Relaxed structures: Hf3NbCN2

In Hf3NbCN2, one Hf atom in 15 (4-fold site) was replaced by Ti or W. All runs used one cell of 35 atoms, in which the atoms and the lattice relaxed.

Hf3NbCN2 (I4mm), relaxed in PBEsol:
{"group": "I4mm", "cell": {"a": 4.481, "c": 9.046}, "sites": [["C", "2a", 0, 0, 0.4985], ["Hf", "2a", 0, 0, 0.2615], ["Hf", "4b", 0, 0.5, 0.0013], ["N", "4b", 0, 0.5, 0.2518], ["Nb", "2a", 0, 0, 0.7337]]}

Ti substituting for Hf (4-fold site) in Hf3NbCN2 (I4mm), 1 in 15, relaxed in r2SCAN:
35
Lattice="-6.7102 2.2612 4.5362 -2.2372 -6.7851 4.5362 6.7102 -2.2612 4.5362" pbc="T T T"
N -2.233 0.006 2.244
N -0.005 -2.271 2.256
Ti -2.237 -4.523 4.523
Hf -4.45 -2.264 4.523
Hf -0.019 -2.264 4.524
Hf 4.492 -2.259 4.524
Hf -2.233 0.008 4.522
C -0.068 -4.524 4.55
C -4.474 0 4.558
Hf -4.447 -4.52 6.691
Hf -0.027 -4.527 6.691
Hf 4.471 -4.526 6.707
Hf -4.474 0 6.703
N 0.008 -6.784 6.783
N -2.237 -4.523 6.753
N 2.23 -4.526 6.789
N -4.482 -2.263 6.783
N -0.004 -2.268 6.78
N -2.232 0.009 6.792
Nb -2.238 -6.78 6.949
Nb -2.236 -2.267 6.949
Nb 2.267 -6.779 6.962
Nb -6.741 -2.268 6.962
Nb 2.237 -2.261 6.95
C -2.226 -6.785 9.093
Hf 0.02 -6.787 9.059
C 2.304 -6.784 9.087
Hf -6.734 -4.522 9.059
Hf -2.237 -4.523 9.058
Hf -4.494 -2.26 9.059
C -2.248 -2.261 9.093
Hf -0.004 -2.27 9.058
Hf -2.235 -6.782 11.243
N 0.006 -6.782 11.325
N -2.237 -4.523 11.349

Ti substituting for Hf (4-fold site) in Hf3NbCN2 (I4mm), 1 in 15, relaxed in PBEsol:
35
Lattice="-6.6724 2.2435 4.5099 -2.2244 -6.7312 4.5099 6.6724 -2.2435 4.5099" pbc="T T T"
N -0.004 -2.251 2.244
N -2.221 0.004 2.235
Ti -2.224 -4.488 4.499
C -0.068 -4.488 4.518
Hf -4.428 -2.246 4.499
Hf -0.018 -2.245 4.499
Hf 4.466 -2.242 4.499
C -4.448 0 4.524
Hf -2.22 0.009 4.499
N 0.008 -6.73 6.747
Hf -4.423 -4.484 6.654
N -2.224 -4.488 6.713
Hf -0.025 -4.491 6.654
Hf 4.445 -4.491 6.67
N -4.456 -2.245 6.747
N -0.003 -2.248 6.745
Hf -4.448 0 6.666
N 2.218 -4.489 6.752
N -2.22 0.007 6.754
Nb -2.225 -6.725 6.904
Nb 2.254 -6.726 6.917
Nb -6.703 -2.249 6.917
Nb -2.224 -2.25 6.904
Nb 2.224 -2.244 6.906
C -2.213 -6.731 9.033
Hf 0.021 -6.733 9.008
C 2.291 -6.731 9.028
Hf -6.693 -4.485 9.009
Hf -2.224 -4.488 9.008
Hf -0.004 -2.252 9.009
Hf -4.469 -2.242 9.008
C -2.235 -2.244 9.033
Hf -2.222 -6.727 11.18
N 0.006 -6.729 11.262
N -2.224 -4.488 11.29

W substituting for Hf (4-fold site) in Hf3NbCN2 (I4mm), 1 in 15, relaxed in r2SCAN:
35
Lattice="-6.6963 2.2652 4.528 -2.2313 -6.7933 4.528 6.6963 -2.2652 4.528" pbc="T T T"
N -2.225 0.029 2.237
N -0.011 -2.305 2.256
Nb -0.007 -0.009 2.38
W -2.232 -4.529 4.518
C -0.028 -4.533 4.55
Hf 2.212 -4.515 4.513
Hf -4.345 -2.276 4.522
Hf -0.1 -2.28 4.517
Hf 4.564 -2.25 4.517
Hf -2.227 0.046 4.513
C 0.018 -0.009 4.543
C -4.464 0 4.554
Hf -4.457 -4.522 6.686
N -2.232 -4.529 6.74
Hf -0.006 -4.536 6.686
Hf 4.463 -4.525 6.701
Hf -4.464 0 6.693
Hf 0.002 -0.005 6.701
N 0.009 -6.787 6.775
N 2.233 -4.541 6.776
N -4.472 -2.27 6.775
N -0.006 -2.293 6.765
N -2.221 0.041 6.784
Nb -2.225 -2.255 6.908
Nb 2.251 -6.789 6.958
Nb -6.714 -2.268 6.958
Nb 2.232 -2.265 6.954
Hf 0.022 -6.808 9.041
Hf -6.814 -4.516 9.05
Hf -2.232 -4.529 9.039
Hf -0.005 -2.31 9.041
C 2.262 -6.789 9.078
C -2.249 -2.256 9.071
N 0 -6.782 11.304
N -2.232 -4.529 11.294

W substituting for Hf (4-fold site) in Hf3NbCN2 (I4mm), 1 in 15, relaxed in PBEsol:
35
Lattice="-6.6634 2.2472 4.4993 -2.2207 -6.7404 4.4993 6.6634 -2.2472 4.4993" pbc="T T T"
N -0.01 -2.277 2.241
N -2.213 0.02 2.229
Nb -0.002 -0.006 2.367
W -2.221 -4.494 4.489
C -0.039 -4.495 4.514
Hf 2.196 -4.483 4.489
Hf -4.347 -2.256 4.492
Hf -0.081 -2.257 4.489
Hf 4.523 -2.237 4.489
C -4.442 0 4.516
Hf -2.216 0.046 4.488
C 0.017 -0.005 4.508
Hf -4.436 -4.488 6.645
Hf -0.006 -4.5 6.645
N 0.003 -6.735 6.733
N -2.221 -4.494 6.691
N 2.221 -4.502 6.737
Hf 4.44 -4.493 6.661
N -4.445 -2.252 6.733
N -0.008 -2.267 6.729
Hf -4.442 0 6.653
N -2.211 0.03 6.741
Hf 0.002 -0.001 6.661
Nb 2.23 -6.735 6.905
Nb -6.672 -2.253 6.905
Nb -2.219 -2.241 6.866
Nb 2.221 -2.247 6.9
Hf 0.026 -6.751 8.988
C 2.261 -6.739 9.013
Hf -6.758 -4.484 8.991
Hf -2.221 -4.494 8.988
Hf -0.005 -2.293 8.987
C -2.238 -2.242 9.007
N 0.001 -6.732 11.237
N -2.221 -4.494 11.241
